Relaxed structures: Mg3AlCd17Te21

A second Al atom was put on Cd sites at different distances from the first, in Al-doped MgCd6Te7. All runs used one cell of 42 atoms, in which the atoms and the lattice relaxed.

Mg3AlCd17Te21 (Cm), relaxed in r2SCAN:
{"group": "Cm", "cell": {"a": 8.005, "b": 13.96, "c": 26.468, "beta": 95.75}, "sites": [["Al", "2a", 0.3762, 0, 0.1408], ["Cd", "2a", 0.0239, 0.5, 0.5712], ["Cd", "2a", 0.0962, 0, 0.2836], ["Cd", "2a", 0.2383, 0, 0.7155], ["Cd", "2a", 0.3124, 0.5, 0.4278], ["Cd", "2a", 0.4513, 0.5, 0.8588], ["Cd", "4b", 0.0243, 0.1666, 0.5717], ["Cd", "4b", 0.095, 0.3338, 0.2839], ["Cd", "4b", 0.2379, 0.3336, 0.7149], ["Cd", "4b", 0.3089, 0.1677, 0.4278], ["Cd", "4b", 0.3773, 0.3342, 0.1426], ["Cd", "4b", 0.452, 0.1671, 0.8585], ["Mg", "2a", 0.1607, 0.5, 0.9992], ["Mg", "4b", 0.1672, 0.1651, 0.9996], ["Te", "2a", 0.0602, 0.5, 0.6792], ["Te", "2a", 0.1349, 0, 0.3908], ["Te", "2a", 0.1845, 0.5, 0.1073], ["Te", "2a", 0.2746, 0, 0.8239], ["Te", "2a", 0.347, 0.5, 0.5353], ["Te", "2a", 0.4163, 0, 0.2424], ["Te", "2a", 0.4862, 0.5, 0.9683], ["Te", "4b", 0.0609, 0.1666, 0.6795], ["Te", "4b", 0.1312, 0.3346, 0.3911], ["Te", "4b", 0.2097, 0.1604, 0.1077], ["Te", "4b", 0.2745, 0.3335, 0.8232], ["Te", "4b", 0.3463, 0.1669, 0.5353], ["Te", "4b", 0.4182, 0.3333, 0.2491], ["Te", "4b", 0.4903, 0.1682, 0.968]]}

Mg3AlCd17Te21 (Cm), relaxed in PBEsol:
{"group": "Cm", "cell": {"a": 7.936, "b": 13.828, "c": 26.204, "beta": 95.73}, "sites": [["Al", "2a", 0.4562, 0.5, 0.8583], ["Cd", "2a", 0.0214, 0.5, 0.5722], ["Cd", "2a", 0.0953, 0, 0.285], ["Cd", "2a", 0.2374, 0, 0.716], ["Cd", "2a", 0.3097, 0.5, 0.4289], ["Cd", "2a", 0.3821, 0, 0.142], ["Cd", "4b", 0.0246, 0.1676, 0.5721], ["Cd", "4b", 0.0956, 0.3335, 0.2855], ["Cd", "4b", 0.2383, 0.3336, 0.7158], ["Cd", "4b", 0.3094, 0.1666, 0.4285], ["Cd", "4b", 0.3814, 0.3329, 0.1422], ["Cd", "4b", 0.4551, 0.1659, 0.8567], ["Mg", "2a", 0.1725, 0.5, 0.0009], ["Mg", "4b", 0.1658, 0.165, 0.0006], ["Te", "2a", 0.0588, 0, 0.1767], ["Te", "2a", 0.1466, 0.5, 0.8921], ["Te", "2a", 0.1989, 0, 0.6087], ["Te", "2a", 0.2733, 0.5, 0.321], ["Te", "2a", 0.3473, 0, 0.0326], ["Te", "2a", 0.4167, 0.5, 0.7561], ["Te", "2a", 0.4866, 0, 0.4647], ["Te", "4b", 0.0589, 0.3335, 0.1773], ["Te", "4b", 0.1239, 0.1609, 0.8918], ["Te", "4b", 0.2024, 0.3345, 0.6085], ["Te", "4b", 0.2727, 0.1666, 0.3207], ["Te", "4b", 0.3431, 0.3317, 0.0329], ["Te", "4b", 0.4151, 0.1667, 0.7502], ["Te", "4b", 0.4873, 0.3331, 0.4646]]}

Mg3Al2Cd16Te21 (Cm), close pair, relaxed in r2SCAN:
{"group": "Cm", "cell": {"a": 7.951, "b": 13.78, "c": 26.761, "beta": 98.37}, "sites": [["Al", "2a", 0.169, 0.5, 0.1586], ["Al", "2a", 0.254, 0, 0.2893], ["Cd", "2a", 0.0724, 0, 0.5716], ["Cd", "2a", 0.175, 0.5, 0.4291], ["Cd", "2a", 0.3735, 0.5, 0.8588], ["Cd", "2a", 0.4746, 0, 0.7155], ["Cd", "4b", 0.0713, 0.3321, 0.5713], ["Cd", "4b", 0.1636, 0.1679, 0.4263], ["Cd", "4b", 0.2017, 0.164, 0.139], ["Cd", "4b", 0.2495, 0.3348, 0.2814], ["Cd", "4b", 0.3805, 0.1687, 0.8603], ["Cd", "4b", 0.4751, 0.3332, 0.7156], ["Mg", "2a", 0.2751, 0, 0.9935], ["Mg", "4b", 0.2831, 0.3348, 0.0046], ["Te", "2a", 0.0227, 0.5, 0.8222], ["Te", "2a", 0.1231, 0, 0.6782], ["Te", "2a", 0.22, 0.5, 0.5352], ["Te", "2a", 0.321, 0, 0.3898], ["Te", "2a", 0.342, 0, 0.0974], ["Te", "2a", 0.4242, 0.5, 0.9656], ["Te", "2a", 0.4283, 0.5, 0.2505], ["Te", "4b", 0.0282, 0.1657, 0.8223], ["Te", "4b", 0.1232, 0.3332, 0.6781], ["Te", "4b", 0.2197, 0.166, 0.5332], ["Te", "4b", 0.3123, 0.3334, 0.3892], ["Te", "4b", 0.3389, 0.3441, 0.1114], ["Te", "4b", 0.382, 0.1554, 0.2472], ["Te", "4b", 0.4335, 0.1699, 0.9674]]}

Mg3Al2Cd16Te21 (Cm), close pair, relaxed in PBEsol:
{"group": "Cm", "cell": {"a": 7.841, "b": 13.683, "c": 26.389, "beta": 97.78}, "sites": [["Al", "2a", 0.0121, 0, 0.8362], ["Al", "2a", 0.3983, 0, 0.7128], ["Cd", "2a", 0.095, 0.5, 0.4289], ["Cd", "2a", 0.1945, 0, 0.2846], ["Cd", "2a", 0.2973, 0.5, 0.1409], ["Cd", "2a", 0.4884, 0.5, 0.572], ["Cd", "4b", 0.0954, 0.1678, 0.4291], ["Cd", "4b", 0.1938, 0.3333, 0.2845], ["Cd", "4b", 0.2897, 0.169, 0.1395], ["Cd", "4b", 0.3981, 0.3322, 0.7192], ["Cd", "4b", 0.4733, 0.1636, 0.8605], ["Cd", "4b", 0.4985, 0.1676, 0.5742], ["Mg", "2a", 0.3969, 0, 0.007], ["Mg", "4b", 0.3896, 0.3351, 0.9932], ["Te", "2a", 0.0457, 0.5, 0.3221], ["Te", "2a", 0.148, 0, 0.1776], ["Te", "2a", 0.2276, 0.5, 0.7515], ["Te", "2a", 0.2496, 0.5, 0.0339], ["Te", "2a", 0.3287, 0, 0.9019], ["Te", "2a", 0.342, 0, 0.6112], ["Te", "2a", 0.447, 0.5, 0.4656], ["Te", "4b", 0.0455, 0.1667, 0.3221], ["Te", "4b", 0.1418, 0.3346, 0.1776], ["Te", "4b", 0.2388, 0.171, 0.0322], ["Te", "4b", 0.266, 0.1548, 0.7555], ["Te", "4b", 0.338, 0.3458, 0.8855], ["Te", "4b", 0.3494, 0.3332, 0.6114], ["Te", "4b", 0.4467, 0.1659, 0.4672]]}

Mg3Al2Cd16Te21 (Cm), far pair, relaxed in r2SCAN:
{"group": "Cm", "cell": {"a": 8.02, "b": 13.958, "c": 26.38, "beta": 95.88}, "sites": [["Al", "2a", 0.3803, 0, 0.142], ["Al", "2a", 0.4538, 0.5, 0.8599], ["Cd", "2a", 0.0221, 0.5, 0.5718], ["Cd", "2a", 0.0989, 0, 0.2851], ["Cd", "2a", 0.2399, 0, 0.7166], ["Cd", "2a", 0.3108, 0.5, 0.4285], ["Cd", "4b", 0.0257, 0.1677, 0.5724], ["Cd", "4b", 0.0927, 0.336, 0.2854], ["Cd", "4b", 0.2401, 0.3338, 0.7165], ["Cd", "4b", 0.3093, 0.167, 0.4278], ["Cd", "4b", 0.3815, 0.3323, 0.1408], ["Cd", "4b", 0.4567, 0.1683, 0.8585], ["Mg", "2a", 0.1681, 0.5, 0.0005], ["Mg", "4b", 0.163, 0.1647, 0.0008], ["Te", "2a", 0.072, 0, 0.1741], ["Te", "2a", 0.1443, 0.5, 0.8934], ["Te", "2a", 0.2004, 0, 0.6087], ["Te", "2a", 0.2758, 0.5, 0.3194], ["Te", "2a", 0.3465, 0, 0.0383], ["Te", "2a", 0.4202, 0.5, 0.7581], ["Te", "2a", 0.487, 0, 0.4634], ["Te", "4b", 0.0501, 0.3426, 0.1745], ["Te", "4b", 0.1266, 0.1572, 0.8936], ["Te", "4b", 0.2037, 0.3347, 0.6087], ["Te", "4b", 0.2701, 0.1684, 0.3188], ["Te", "4b", 0.3396, 0.3318, 0.0316], ["Te", "4b", 0.4176, 0.1669, 0.7515], ["Te", "4b", 0.4881, 0.3329, 0.4641]]}

Mg3Al2Cd16Te21 (Cm), far pair, relaxed in PBEsol:
{"group": "Cm", "cell": {"a": 7.948, "b": 13.815, "c": 26.144, "beta": 95.83}, "sites": [["Al", "2a", 0.3799, 0, 0.141], ["Al", "2a", 0.4531, 0.5, 0.8568], ["Cd", "2a", 0.0227, 0.5, 0.5713], ["Cd", "2a", 0.0933, 0, 0.2838], ["Cd", "2a", 0.2343, 0, 0.7142], ["Cd", "2a", 0.3114, 0.5, 0.4283], ["Cd", "4b", 0.0241, 0.1669, 0.5719], ["Cd", "4b", 0.0934, 0.3337, 0.284], ["Cd", "4b", 0.2404, 0.3358, 0.714], ["Cd", "4b", 0.3079, 0.1676, 0.4278], ["Cd", "4b", 0.3775, 0.3321, 0.1424], ["Cd", "4b", 0.4523, 0.1675, 0.859], ["Mg", "2a", 0.1652, 0.5, 0.9996], ["Mg", "4b", 0.1693, 0.1644, 0.9994], ["Te", "2a", 0.0575, 0.5, 0.6801], ["Te", "2a", 0.133, 0, 0.3916], ["Te", "2a", 0.1905, 0.5, 0.1074], ["Te", "2a", 0.2634, 0, 0.8248], ["Te", "2a", 0.3463, 0.5, 0.5364], ["Te", "2a", 0.4138, 0, 0.2434], ["Te", "2a", 0.4861, 0.5, 0.9608], ["Te", "4b", 0.0629, 0.1683, 0.6806], ["Te", "4b", 0.1299, 0.3346, 0.3917], ["Te", "4b", 0.2064, 0.1586, 0.1072], ["Te", "4b", 0.2818, 0.3409, 0.8245], ["Te", "4b", 0.3454, 0.167, 0.5358], ["Te", "4b", 0.4158, 0.333, 0.2492], ["Te", "4b", 0.4927, 0.1681, 0.9677]]}

MgCd6Te7 (Cm), relaxed in r2SCAN:
{"group": "Cm", "cell": {"a": 8.019, "b": 4.629, "c": 26.566, "beta": 95.77}, "sites": [["Cd", "2a", 0.0717, 0.5, 0.7152], ["Cd", "2a", 0.1425, 0, 0.4283], ["Cd", "2a", 0.214, 0.5, 0.1416], ["Cd", "2a", 0.2865, 0, 0.8588], ["Cd", "2a", 0.3571, 0.5, 0.5717], ["Cd", "2a", 0.4282, 0, 0.2849], ["Mg", "2a", 0, 0, 0.9993], ["Te", "2a", 0.0352, 0, 0.1052], ["Te", "2a", 0.1077, 0.5, 0.8225], ["Te", "2a", 0.1784, 0, 0.5357], ["Te", "2a", 0.2495, 0.5, 0.2489], ["Te", "2a", 0.3224, 0, 0.9663], ["Te", "2a", 0.393, 0.5, 0.6791], ["Te", "2a", 0.4638, 0, 0.3923]]}

MgCd6Te7 (Cm), relaxed in PBEsol:
{"group": "Cm", "cell": {"a": 7.943, "b": 4.585, "c": 26.303, "beta": 95.78}, "sites": [["Cd", "2a", 0.0716, 0.5, 0.7148], ["Cd", "2a", 0.1429, 0, 0.4284], ["Cd", "2a", 0.214, 0.5, 0.1421], ["Cd", "2a", 0.286, 0, 0.8582], ["Cd", "2a", 0.3573, 0.5, 0.5716], ["Cd", "2a", 0.4285, 0, 0.2852], ["Mg", "2a", 0.4997, 0.5, 0.9994], ["Te", "2a", 0.0353, 0, 0.106], ["Te", "2a", 0.1073, 0.5, 0.8221], ["Te", "2a", 0.1787, 0, 0.5357], ["Te", "2a", 0.2498, 0.5, 0.2494], ["Te", "2a", 0.3218, 0, 0.9657], ["Te", "2a", 0.3929, 0.5, 0.6789], ["Te", "2a", 0.4642, 0, 0.3925]]}
